Crystal record: TiNb5Sb2 (P-4m2)

This crystal was derived from TiV5Sb2 (P-4m2) by replacing V by Nb.

We optimised the atoms and lattice with plane-wave r2SCAN, keeping the symmetry. For comparison we relaxed it with the hybrid HSE06, PBEsol and the machine-learned potential MACE-MPA-0.

Computing times, on virtual CPUs of a shared AMD EPYC server
Method | k-points | One run
r2SCAN | 7×7×8 | 62 s on 1 CPU
PBEsol | 7×7×8 | 46 s on 1 CPU
r2SCAN+SOC | 7×7×8 | 1.9 min on 2 CPUs
HSEsol | 6×6×7 | 86 s on 6 CPUs
HSE06 | 6×6×7 | 93 s on 6 CPUs
MACE-MPA-0 | n/a | under 1 s on 1 CPU
One run is the wall time to compute the 8-atom cell from scratch, at fixed geometry with those k-points, plus any analysis of its bands, orbitals and charges, which differs between methods.

HSE06 tends to make a metal's bands too wide and its moments too large, so a GGA is often nearer to measurement. The density of states is a broadened average over interpolated bands, and can be 20% or more from the value at the Fermi level itself.

{"space_group": "P-4m2 (No. 115)", "abc_angstrom": [5.277, 5.277, 5.252], "angles": [90, 90, 90], "sites": [["Ti", "1a", 0, 0, 0], ["Nb", "1d", 0, 0, 0.5], ["Nb", "4k", 0.5, 0.2494, 0.2548], ["Sb", "2g", 0, 0.5, 0.2427]]}

Formation energy (eV/atom): r2SCAN gives −0.368, HSE06 gives −0.428, PBEsol gives −0.350, MACE-MPA-0 gives −0.332
Volume per atom (Å³): r2SCAN gives 18.28, HSE06 gives 18.03, PBEsol gives 17.82, MACE-MPA-0 gives 18.60
Bulk modulus (GPa): PBEsol gives 177, MACE-MPA-0 gives 183
Density of states at E_F (states/eV per atom): r2SCAN gives 0.92, HSE06 gives 0.73, PBEsol gives 0.99
Shear modulus (GPa): PBEsol gives 69, MACE-MPA-0 gives 89
Debye temperature from elasticity (K): PBEsol gives 358, MACE-MPA-0 gives 406
Highest phonon at Γ (cm⁻¹): HSE06 gives 283, PBEsol gives 231, MACE-MPA-0 gives 233

It has no band gap in r2SCAN, and the states at the Fermi level are mainly Nb d. It has none in HSEsol or HSE06 either.

At 0 K, r2SCAN finds no imaginary vibration in a supercell of 96 atoms.